Relaxed structures: C2Cl4N3P

A uniaxial stress strained C2Cl4N3P along [001]. Positive strain is tensile. Indices refer to the conventional cell of the ordered crystal (Cmcm). The atoms and the rest of the lattice relaxed, so that the only stress is the imposed one.

C2Cl4N3P (Cmcm), -1% uniaxial strain along [001], relaxed in HSE06+D3 (VASP):
{"group": "Cmcm", "cell": {"a": 7.289, "b": 12.887, "c": 8.679}, "sites": [["C", "8f", 0, 0.2267, 0.6197], ["Cl", "8f", 0, 0.3025, 0.0436], ["Cl", "8g", 0.2133, 0.0366, 0.25], ["N", "4c", 0, 0.2813, 0.75], ["N", "8f", 0, 0.1266, 0.597], ["P", "4c", 0, 0.0563, 0.75]]}

C2Cl4N3P (Cmcm), -1% uniaxial strain along [001], relaxed in rVV10 (our DFT code):
{"group": "Cmcm", "cell": {"a": 6.968, "b": 12.753, "c": 8.482}, "sites": [["C", "8f", 0, 0.2249, 0.6155], ["Cl", "8f", 0, 0.3042, 0.054], ["Cl", "8g", 0.2282, 0.0441, 0.25], ["N", "4c", 0, 0.2804, 0.75], ["N", "8f", 0, 0.1232, 0.5902], ["P", "4c", 0, 0.0512, 0.75]]}

C2Cl4N3P (Cmcm), -1% uniaxial strain along [001], relaxed in r2SCAN+D3(BJ) (our DFT code):
{"group": "Cmcm", "cell": {"a": 7.005, "b": 12.816, "c": 8.532}, "sites": [["C", "8f", 0, 0.2215, 0.6175], ["Cl", "8f", 0, 0.299, 0.0498], ["Cl", "8g", 0.2238, 0.0436, 0.25], ["N", "4c", 0, 0.2766, 0.75], ["N", "8f", 0, 0.1209, 0.5934], ["P", "4c", 0, 0.05, 0.75]]}

C2Cl4N3P (Cmcm), -1% uniaxial strain along [001], relaxed in r2SCAN+rVV10 (our DFT code):
{"group": "Cmcm", "cell": {"a": 6.929, "b": 12.796, "c": 8.482}, "sites": [["C", "8f", 0, 0.2207, 0.6169], ["Cl", "8f", 0, 0.2986, 0.0514], ["Cl", "8g", 0.2264, 0.0446, 0.25], ["N", "4c", 0, 0.2759, 0.75], ["N", "8f", 0, 0.12, 0.5923], ["P", "4c", 0, 0.0492, 0.75]]}

C2Cl4N3P (Cmcm), -2% uniaxial strain along [001], relaxed in HSE06+D3 (VASP):
{"group": "Cmcm", "cell": {"a": 7.287, "b": 12.909, "c": 8.591}, "sites": [["C", "8f", 0, 0.2269, 0.6184], ["Cl", "8f", 0, 0.3026, 0.0464], ["Cl", "8g", 0.2134, 0.0359, 0.25], ["N", "4c", 0, 0.2814, 0.75], ["N", "8f", 0, 0.127, 0.5955], ["P", "4c", 0, 0.0568, 0.75]]}

C2Cl4N3P (Cmcm), -2% uniaxial strain along [001], relaxed in rVV10 (our DFT code):
{"group": "Cmcm", "cell": {"a": 6.968, "b": 12.765, "c": 8.397}, "sites": [["C", "8f", 0, 0.2253, 0.6142], ["Cl", "8f", 0, 0.3046, 0.0566], ["Cl", "8g", 0.2284, 0.0434, 0.25], ["N", "4c", 0, 0.2807, 0.75], ["N", "8f", 0, 0.1236, 0.5886], ["P", "4c", 0, 0.0517, 0.75]]}

C2Cl4N3P (Cmcm), -2% uniaxial strain along [001], relaxed in r2SCAN+D3(BJ) (our DFT code):
{"group": "Cmcm", "cell": {"a": 7.003, "b": 12.828, "c": 8.446}, "sites": [["C", "8f", 0, 0.2217, 0.6163], ["Cl", "8f", 0, 0.2992, 0.0525], ["Cl", "8g", 0.2241, 0.0431, 0.25], ["N", "4c", 0, 0.2767, 0.75], ["N", "8f", 0, 0.1211, 0.5918], ["P", "4c", 0, 0.0503, 0.75]]}

C2Cl4N3P (Cmcm), -2% uniaxial strain along [001], relaxed in r2SCAN+rVV10 (our DFT code):
{"group": "Cmcm", "cell": {"a": 6.927, "b": 12.809, "c": 8.397}, "sites": [["C", "8f", 0, 0.2209, 0.6156], ["Cl", "8f", 0, 0.2988, 0.054], ["Cl", "8g", 0.2267, 0.0441, 0.25], ["N", "4c", 0, 0.276, 0.75], ["N", "8f", 0, 0.1202, 0.5908], ["P", "4c", 0, 0.0495, 0.75]]}

C2Cl4N3P (Cmcm), -3% uniaxial strain along [001], relaxed in HSE06+D3 (VASP):
{"group": "Cmcm", "cell": {"a": 7.285, "b": 12.938, "c": 8.504}, "sites": [["C", "8f", 0, 0.2273, 0.6171], ["Cl", "8f", 0, 0.3028, 0.0492], ["Cl", "8g", 0.2135, 0.0349, 0.25], ["N", "4c", 0, 0.2816, 0.75], ["N", "8f", 0, 0.1275, 0.5939], ["P", "4c", 0, 0.0575, 0.75]]}

C2Cl4N3P (Cmcm), -3% uniaxial strain along [001], relaxed in rVV10 (our DFT code):
{"group": "Cmcm", "cell": {"a": 6.968, "b": 12.78, "c": 8.311}, "sites": [["C", "8f", 0, 0.2257, 0.6129], ["Cl", "8f", 0, 0.3052, 0.059], ["Cl", "8g", 0.2286, 0.0426, 0.25], ["N", "4c", 0, 0.2811, 0.75], ["N", "8f", 0, 0.1241, 0.587], ["P", "4c", 0, 0.0523, 0.75]]}

C2Cl4N3P (Cmcm), -3% uniaxial strain along [001], relaxed in r2SCAN+D3(BJ) (our DFT code):
{"group": "Cmcm", "cell": {"a": 7.004, "b": 12.837, "c": 8.36}, "sites": [["C", "8f", 0, 0.2222, 0.615], ["Cl", "8f", 0, 0.2999, 0.0551], ["Cl", "8g", 0.2242, 0.0422, 0.25], ["N", "4c", 0, 0.2772, 0.75], ["N", "8f", 0, 0.1218, 0.5903], ["P", "4c", 0, 0.051, 0.75]]}

C2Cl4N3P (Cmcm), -3% uniaxial strain along [001], relaxed in r2SCAN+rVV10 (our DFT code):
{"group": "Cmcm", "cell": {"a": 6.924, "b": 12.822, "c": 8.311}, "sites": [["C", "8f", 0, 0.2211, 0.6143], ["Cl", "8f", 0, 0.2991, 0.0565], ["Cl", "8g", 0.227, 0.0435, 0.25], ["N", "4c", 0, 0.2762, 0.75], ["N", "8f", 0, 0.1206, 0.5892], ["P", "4c", 0, 0.0498, 0.75]]}

C2Cl4N3P (Cmcm), -3% uniaxial strain along [001], other dimensions held, relaxed in HSE06+D3 (VASP):
{"group": "Cmcm", "cell": {"a": 7.289, "b": 12.87, "c": 8.504}, "sites": [["C", "8f", 0, 0.2276, 0.6171], ["Cl", "8f", 0, 0.3035, 0.0492], ["Cl", "8g", 0.2135, 0.0359, 0.25], ["N", "4c", 0, 0.2822, 0.75], ["N", "8f", 0, 0.1273, 0.5939], ["P", "4c", 0, 0.0569, 0.75]]}

C2Cl4N3P (Cmcm), -3% uniaxial strain along [001], other dimensions held, relaxed in rVV10 (our DFT code):
{"group": "Cmcm", "cell": {"a": 6.966, "b": 12.744, "c": 8.311}, "sites": [["C", "8f", 0, 0.2259, 0.6129], ["Cl", "8f", 0, 0.3056, 0.059], ["Cl", "8g", 0.2287, 0.043, 0.25], ["N", "4c", 0, 0.2814, 0.75], ["N", "8f", 0, 0.1241, 0.587], ["P", "4c", 0, 0.0521, 0.75]]}

C2Cl4N3P (Cmcm), -3% uniaxial strain along [001], other dimensions held, relaxed in r2SCAN+D3(BJ) (our DFT code):
{"group": "Cmcm", "cell": {"a": 7.014, "b": 12.798, "c": 8.36}, "sites": [["C", "8f", 0, 0.2226, 0.615], ["Cl", "8f", 0, 0.3005, 0.0551], ["Cl", "8g", 0.2239, 0.0426, 0.25], ["N", "4c", 0, 0.2777, 0.75], ["N", "8f", 0, 0.1218, 0.5902], ["P", "4c", 0, 0.0509, 0.75]]}

C2Cl4N3P (Cmcm), -3% uniaxial strain along [001], other dimensions held, relaxed in r2SCAN+rVV10 (our DFT code):
{"group": "Cmcm", "cell": {"a": 6.93, "b": 12.789, "c": 8.311}, "sites": [["C", "8f", 0, 0.2212, 0.6143], ["Cl", "8f", 0, 0.2995, 0.0565], ["Cl", "8g", 0.2269, 0.0439, 0.25], ["N", "4c", 0, 0.2764, 0.75], ["N", "8f", 0, 0.1205, 0.5892], ["P", "4c", 0, 0.0496, 0.75]]}
